SrMg2PbTe4 (P2/m)

This crystal was built from SrCa2PbTe4 (P2/m) by replacing Ca by Mg.

The geometry is from PBEsol (VASP, 520 eV cutoff) under symmetry constraints. Single-point runs followed with TASK (GPAW). Values from the hybrid HSE06 (VASP) and the machine-learned potential SevenNet-l3i5 follow a separate relaxation.

Computing times, on virtual CPUs of a shared Intel Xeon server
Method | k-points | One run
PBEsol (VASP) | 3×6×3 | not given
TASK (GPAW) | 3×6×3 | 4.8 min on 2 CPUs
HSE12s (VASP) | 2×3×2 | not given
HSE06 (VASP) | 2×4×2 | not given
SevenNet-l3i5 | n/a | under 1 s on 1 CPU
One run is the wall time to compute the 8-atom cell from scratch, at fixed geometry with those k-points, plus any analysis of its bands, orbitals and charges, which differs between methods. Semilocal runs correct the energies, forces and stresses of HSE06 (VASP) for a coarse k-mesh, and a single run's time leaves them out.

Spin-orbit coupling is left out of the properties listed below, though the crystal holds Pb and Te. TASK is a meta-GGA for band gaps, whose exchange depends strongly on the kinetic energy density, with LDA correlation. The HSE06 k-mesh is coarse, which can put its gap about 0.1 eV off.

The crystal is monoclinic (P2/m). Its primitive cell in extended XYZ format, in Å:
8
Lattice="7.5796 0 0.0031 0 4.3944 0 -2.5342 0 7.2437" pbc="T T T"
Mg -1.267 2.197 3.622
Mg 2.523 0 3.623
Sr 0 0 0
Te 0.03 0 5.215
Te 5.015 0 2.032
Te 1.285 2.197 2.032
Te 3.76 2.197 5.215
Pb 3.79 2.197 0.002

Sr has 6 Te at 3.26 to 3.27 Å; Mg has 6 Te at 2.96 to 3.01 Å.

Band gap (eV): PBEsol gives 0.77, HSE06 gives 1.30, TASK gives 1.90
Formation energy (eV/atom): PBEsol gives −0.916, HSE06 gives −1.061, SevenNet-l3i5 gives −0.918
Volume per atom (Å³): PBEsol gives 30.16, HSE06 gives 30.83, SevenNet-l3i5 gives 31.64
Bulk modulus (GPa): PBEsol gives 45, SevenNet-l3i5 gives 38
Harmonic-mean electron mass (m_e): TASK gives 0.251
Harmonic-mean hole mass (m_e): TASK gives 0.48
Shear modulus (GPa): PBEsol gives 23, SevenNet-l3i5 gives 17
Debye temperature from elasticity (K): PBEsol gives 211, SevenNet-l3i5 gives 183

In PBEsol the gap is indirect; the valence edge is mainly Te p; the conduction edge is mainly Pb p and Mg s.

At 0 K, SevenNet-l3i5 finds no imaginary vibration in a supercell of 16 atoms.